Trigonal Cr13In6Ga7 from first principles

The starting structure is that of MnGa (R-3m), with Mn replaced by Cr, and the Ga on one of its sites replaced by In.

Method
VASP relaxed the atoms and the lattice in PBE, with PBE PAW potentials (Cr_pv, Ga_d, In_d), a 520 eV cutoff, Gaussian smearing of 0.1 eV and 4×4×4 k-points along the computed cell's own vectors. The spins are collinear and spin–orbit coupling is left out, so no moment has an orbital part. An atom's moment is the part within a sphere round it, so the atoms' moments needn't add up to the cell's. In a test, such moments on V to Ni lay typically 0.2 to 0.4 μB from measured ordered moments. In a test, a search of spin orders like the one below ended with antiparallel spins for three in four known antiferromagnets, and with parallel ones for seven in eight ferromagnets.

Computing times, on virtual CPUs of a shared Intel Xeon server
Method | k-points | Work | Runs | Total CPU time
PBE (VASP) | 4×4×4 | 1 cell of 26 atoms, relaxed | 10 | 29 h
A total includes any relaxation, mostly from another method's geometry, and further runs for band edges, spin states, other properties or references, whose cells and meshes can differ.

The PBE formation energy is against the pure elements, each relaxed by the same method, and has no fitted corrections. In a test on known compounds, such values lay typically 0.05 eV per atom from measured enthalpies, and over 0.18 in one case of ten.

Structure
The crystal is trigonal (R-3m). Its 26-atom cell in POSCAR format:
Cr13In6Ga7
1.0
6.7067 3.8721 2.7154
-6.7067 3.8721 2.7154
0 -7.7442 2.7154
Cr Ga In
13 7 6
Direct
0.1883 0.1883 0.854
0.8376 0.625 0.8376
0.8376 0.8376 0.625
0.8117 0.146 0.8117
0.1624 0.375 0.1624
0.1624 0.1624 0.375
0.854 0.1883 0.1883
0.146 0.8117 0.8117
0.1883 0.854 0.1883
0.8117 0.8117 0.146
0.625 0.8376 0.8376
0.375 0.1624 0.1624
0.5 0.5 0.5
0.1081 0.8919 0.5
0.1081 0.5 0.8919
0.8919 0.1081 0.5
0.5 0.8919 0.1081
0.5 0.1081 0.8919
0 0 0
0.8919 0.5 0.1081
0.5474 0.1972 0.5474
0.5474 0.5474 0.1972
0.4526 0.8028 0.4526
0.1972 0.5474 0.5474
0.4526 0.4526 0.8028
0.8028 0.4526 0.4526

Spin moments in μB, in the same order of atoms:
PBE: 2.47 −2.46 −2.46 2.47 −2.46 −2.46 2.47 2.47 2.47 2.47 −2.46 −2.46 2.15 −0.06 −0.06 −0.06 −0.06 −0.06 0.00 −0.06 −0.02 −0.02 −0.02 −0.02 −0.02 −0.02

Results
Property | Method and value
Net spin moment of the 26-atom cell | PBE gives 1.62 μB
Formation energy | PBE gives 0.154 eV/atom
Volume | PBE gives 16.27 Å³ per atom

In PBE the state given has antiparallel spins that don't cancel, and no gap or one of under 0.1 eV. Its spins started with sizes of 3 μB on Cr. The crystal was first relaxed from a start with parallel spins, and two other patterns of signs were then tried at that geometry. The lower lay 51 meV per atom of Cr below the first state, so it was relaxed in its turn and is the one given. The first had no atom with a moment of 0.1 μB or more, with a net moment of 0.01 μB for this cell. An order that wasn't tried may lie lower. The relaxation kept the symmetry of the atoms and their starting spins. Any distortions of under 0.02 Å were then averaged out.

As the formation energy is positive, the crystal is unstable against its elements in this method.